Relaxed structures: AlCu

The amount of Ga in AlCu was varied, by putting it in place of one Al atom (next to 3 Al and 8 Cu) in cells of 30, 20 and 10 atoms. In each cell the atoms and the lattice relaxed.

AlCu (C2/m), relaxed in LDA (VASP):
{"group": "C2/m", "cell": {"a": 11.847, "b": 4.026, "c": 6.781, "beta": 124.89}, "sites": [["Al", "2d", 0, 0.5, 0.5], ["Al", "4i", 0.1224, 0.5, 0.0056], ["Al", "4i", 0.155, 0, 0.4597], ["Cu", "2a", 0, 0, 0], ["Cu", "4i", 0.1097, 0, 0.7731], ["Cu", "4i", 0.242, 0.5, 0.7607]]}

AlCu (C2/m), relaxed in PBE+D3(BJ) (CP2K):
{"group": "C2/m", "cell": {"a": 11.908, "b": 4.05, "c": 6.822, "beta": 124.69}, "sites": [["Al", "2d", 0, 0.5, 0.5], ["Al", "4i", 0.121, 0.5, 0.2371], ["Al", "4i", 0.156, 0, 0.8513], ["Cu", "2a", 0, 0, 0], ["Cu", "4i", 0.109, 0, 0.4467], ["Cu", "4i", 0.2419, 0.5, 0.7242]]}

Ga substituting for Al (next to 3 Al and 8 Cu) in AlCu (C2/m), 6.67% Ga, relaxed in LDA (VASP):
30
Lattice="0.0055 -3.8697 5.5744 6.0219 5.9339 -0.0131 -6.0393 5.9162 -0.0135" pbc="T T T"
Cu -2.019 5.924 -0.014
Cu 2.002 5.93 -0.013
Cu -0.017 11.846 -0.027
Al -2.019 3.505 0.829
Al 2.009 3.511 0.829
Al -0.014 9.434 0.813
Al -4.028 6.441 1.31
Al -0.01 6.45 1.325
Al 4.009 6.453 1.311
Cu -0.003 1.989 1.522
Cu -2.019 7.908 1.519
Cu 1.996 7.914 1.519
Cu 0.001 -0.422 2.481
Cu -2.017 5.494 2.469
Cu 2.001 5.499 2.47
Al -4.029 3.984 2.775
Al -0.006 3.987 2.775
Al 4.017 3.996 2.776
Cu -2.013 2.478 3.074
Cu 2.006 2.484 3.074
Cu -0.012 8.404 3.063
Cu -2.004 0.065 4.028
Cu 2.004 0.071 4.028
Cu -0.009 5.989 4.018
Al -4.022 1.522 4.229
Ga -0.002 1.546 4.249
Al 4.017 1.534 4.229
Al 0.002 -1.457 4.733
Al -2.025 4.474 4.723
Al 2.012 4.48 4.723

Ga substituting for Al (next to 3 Al and 8 Cu) in AlCu (C2/m), 10% Ga, relaxed in LDA (VASP):
20
Lattice="1.9979 5.9396 -0.0073 -2.009 2.0618 5.5666 4.0155 -3.8647 5.5734" pbc="T T T"
Cu -0.005 1.993 1.538
Cu 1.998 5.511 2.474
Al 2.011 -1.936 2.795
Cu 2.004 2.496 3.08
Cu 2.012 0.072 4.029
Al -0.003 1.532 4.226
Ga 4.009 1.554 4.249
Al 4.023 -1.443 4.741
Al 1.991 4.493 4.726
Cu -2.006 2.063 5.567
Cu 1.999 2.069 5.565
Al 1.994 -0.355 6.404
Al 0 5.584 6.402
Al -0.005 2.592 6.897
Al 4.008 2.601 6.904
Cu 2.001 4.065 7.092
Cu 2.003 1.641 8.044
Al 4.006 0.136 8.349
Cu 2.003 -1.38 8.656
Cu 4.002 2.139 9.598

Ga substituting for Al (next to 3 Al and 8 Cu) in AlCu (C2/m), 20% Ga, relaxed in LDA (VASP):
10
Lattice="4.0148 0.0059 0.0002 1.9987 5.9274 -0.0256 2.0042 2.0465 5.5676" pbc="T T T"
Al 2.002 3.502 0.831
Al 2.007 0.516 1.327
Cu 4.012 1.991 1.514
Cu 6.014 5.508 2.457
Al 4.009 3.986 2.776
Cu 2.004 2.468 3.075
Cu 4.006 5.984 4.018
Ga 6.011 7.469 4.224
Al 6.015 4.484 4.719
Cu 2.004 2.048 5.567

Ga substituting for Al (next to 3 Al and 8 Cu) in AlCu (C2/m), 20% Ga, relaxed in r2SCAN (VASP):
10
Lattice="4.0622 0.006 0.0002 2.0223 5.9868 -0.0255 2.0278 2.0674 5.633" pbc="T T T"
Cu 4.062 0.008 0.003
Al 2.026 3.521 0.84
Al 2.03 0.519 1.352
Cu 4.059 2.015 1.523
Cu 6.085 5.551 2.481
Al 4.056 4.029 2.801
Cu 2.027 2.504 3.114
Cu 4.053 6.041 4.071
Ga 6.082 7.552 4.279
Al 6.086 4.538 4.77

Ga substituting for Al (next to 3 Al and 8 Cu) in AlCu (C2/m), 20% Ga, relaxed in PBE+D3(BJ) (CP2K):
10
Lattice="4.049 0.0059 0.0002 2.0157 5.9655 -0.0138 2.0212 2.071 5.629" pbc="T T T"
Cu 4.049 0.01 0.005
Al 2.019 3.517 0.837
Al 2.024 0.521 1.343
Cu 4.046 2.013 1.526
Cu 6.065 5.527 2.496
Al 4.043 4.022 2.803
Cu 2.021 2.513 3.107
Cu 4.04 6.022 4.079
Ga 6.062 7.527 4.293
Al 6.067 4.525 4.781
